Relaxed structures: TaNbO5

In TaNbO5, one Ta atom in 4 was replaced by Zr or Mo. All runs used one cell of 28 atoms, in which the atoms and the lattice relaxed.

Zr substituting for Ta in TaNbO5 (Pm), 1 in 4, relaxed in PBEsol (VASP):
28
Lattice="0 -7.7359 0 1.9065 -3.868 6.5094 -7.7217 3.868 0.1475" pbc="T T T"
O -4.755 -3.868 0.844
O -1.013 0 0.812
O -0.947 -3.868 0.911
O -4.795 0 0.893
O -2.849 -5.8 1.381
Ta -2.897 -3.868 1.382
O -2.849 -1.936 1.381
Ta -2.893 0 1.376
Zr -6.751 -3.868 1.454
Ta -6.756 0 1.461
O -6.501 -1.877 1.639
O -6.501 1.877 1.639
O 0.76 -7.736 3.341
O -3.021 -3.868 3.313
O 0.756 -3.868 3.278
O -2.927 0 3.303
Nb 0.882 -7.736 5.148
Nb 0.877 -3.868 5.131
Nb -2.968 -7.736 5.194
Nb -2.971 -3.868 5.197
O 0.995 -9.676 5.264
O -2.915 -5.8 5.263
O 0.995 -5.796 5.264
O -2.915 -1.936 5.263
O -4.854 -7.736 5.7
O -0.988 -7.736 5.712
O -1.032 -3.868 5.677
O -4.857 -3.868 5.831

Mo substituting for Ta in TaNbO5 (Pm), 1 in 4, relaxed in PBEsol (VASP):
28
Lattice="0 -7.6938 0 1.9628 -3.8469 6.4887 -7.6446 3.8469 0.0581" pbc="T T T"
O -0.954 -3.847 0.842
O -4.821 -3.847 0.943
O -4.765 0 0.909
O -0.896 0 0.887
Ta -2.872 -3.847 1.344
Ta -2.848 0 1.337
O -2.841 -5.77 1.363
Mo -6.685 -3.847 1.417
O -6.682 -1.958 1.373
O -2.841 -1.924 1.363
Ta -6.678 0 1.369
O -6.682 1.958 1.373
O 0.953 -7.694 3.19
O -2.835 -3.847 3.277
O -6.665 0 3.282
O -2.851 0 3.275
O 0.996 -9.612 5.141
Nb -2.851 -7.694 5.137
Nb 0.985 -7.694 5.132
O 0.996 -5.775 5.141
Nb -2.819 -3.847 5.144
Nb 1.014 -3.847 5.1
O -2.812 -5.769 5.265
O -2.812 -1.924 5.265
O -4.733 -7.694 5.708
O -0.924 -7.694 5.693
O -4.735 -3.847 5.691
O -0.89 -3.847 5.696
